Crystal record: SrPb2Te3 (Immm)

SrPb2Te3 was modelled from SrSn2Te3 (Immm) by replacing Sn by Pb.

How was it computed?
The geometry is from PBEsol (VASP, 500 eV cutoff) under symmetry constraints. Single-point runs followed with G0W0@HSE06 (VASP). Values from the machine-learned potential PET-OMat-S follow a separate relaxation.

Computing times, on virtual CPUs of a shared Intel Xeon server
Method | k-points | One run
PBEsol (VASP) | 5×5×5 | 98 s on 1 CPU
r2SCAN (VASP) | 5×5×5 | 4 min on 1 CPU
HSE06 (VASP) | 3×3×3 | 90 s on 8 CPUs
G0W0@HSE06 (VASP) | 2×2×2 | 6.4 min on 16 CPUs
QSGW (VASP) | 2×2×2 | 62 min on 8 CPUs
RPA@r2SCAN (VASP) | n/a | 90 min on 16 CPUs
PET-OMat-S | n/a | under 1 s on 1 CPU
One run is the wall time to compute the 6-atom cell from scratch, at fixed geometry with those k-points, plus any analysis of its bands, orbitals and charges, which differs between methods. The RPA's time for a cell covers about twenty starts of its program, on the primitive cell and several k-meshes, which count as one run.

The G0W0@HSE06 gap is rough, as its basis and k-mesh aren't fully converged. Spin-orbit coupling is left out of the properties listed below, though the crystal holds Pb and Te.

Where are the atoms?
The crystal is orthorhombic (Immm). Its primitive cell in fractional coordinates:
a, b, c = 4.605, 6.494, 7.985 Å; α, β, γ = 113.99°, 106.76°, 90°
Sr 0 0 0
Pb 0.6657 0.6657 0.3314
Pb 0.3343 0.3343 0.6686
Te 0 0.5 0
Te 0.3293 0.8293 0.6587
Te 0.6707 0.1707 0.3413

Sr has 6 Te at 3.25 to 3.30 Å.

What does the calculation predict?
Property | Method and value
Band gap (eV) | PBEsol gives 1.18, G0W0@HSE06 gives 1.67
Formation energy (eV/atom) | PBEsol gives −0.814, PET-OMat-S gives −0.852
Volume per atom (Å³) | PBEsol gives 34.50, PET-OMat-S gives 36.38
Mean static permittivity | PBEsol gives 61.9
Bulk modulus (GPa) | PBEsol gives 41, PET-OMat-S gives 36
Harmonic-mean electron mass (m_e) | PBEsol gives 0.151

In PBEsol the gap is indirect; the valence edge is mainly Te p and Pb s; the conduction edge is mainly Pb p. QSGW tends to overestimate gaps. The self-consistent QSGW in the program VASP gives a band gap of 1.93 eV.

What is known of its stability?
At 0 K, PBEsol finds no imaginary vibration at the zone centre. The RPA's numerical error is about 5 meV per atom in a crystal with a clear gap and 15 in one without, or at times three times that, so it doesn't resolve smaller differences. In RPA@r2SCAN (VASP), at the PBEsol geometry and so with some strain energy, this crystal's formation energy from the elements is −0.950 eV/atom.